Cu3Pb (I4/mmm)

Cu3Pb was derived from Cu3Sn (Pmmn) by replacing Sn by Pb, then relaxing it anew from a structure of space group I4/mmm.

We optimised the atoms and lattice with plane-wave r2SCAN in VASP, keeping the symmetry. For comparison we relaxed it with the machine-learned potential PET-OMat-S.

Computing times, on virtual CPUs of a shared Intel Xeon server
Method | k-points | One run
r2SCAN (VASP) | 14×14×14 | not given
r2SCAN (GPAW) | 14×14×14 | 4.8 min on 8 CPUs
MS-B86bl (VASP) | 14×14×14 | not given
PET-OMat-S | n/a | under 1 s on 1 CPU
One run is the wall time to compute the 4-atom cell from scratch, at fixed geometry with those k-points, plus any analysis of its bands, orbitals and charges, which differs between methods.

The Fermi velocity is from interpolated bands, which at times puts it 10 to 20% too low. The density of states is a broadened average over interpolated bands, and can be 20% or more from the value at the Fermi level itself.

{"space_group": "I4/mmm (No. 139)", "abc_angstrom": [3.984, 3.984, 7.628], "angles": [90, 90, 90], "sites": [["Cu", "2a", 0, 0, 0], ["Cu", "4d", 0, 0.5, 0.25], ["Pb", "2b", 0, 0, 0.5]]}

Formation energy (eV/atom): r2SCAN gives 0.262, PET-OMat-S gives 0.251
Volume per atom (Å³): r2SCAN gives 15.13, PET-OMat-S gives 15.66
Density of states at E_F (states/eV per atom): r2SCAN gives 0.27
Mean Fermi velocity (10⁵ m/s): r2SCAN gives 9.3

It has no band gap in r2SCAN. The force field EAM has no result, as it relaxes the crystal to another structure.

At 0 K, PET-OMat-S finds almost no stiffness against one strain. In r2SCAN another structure, of space group R-3m, lies 114 meV/atom lower.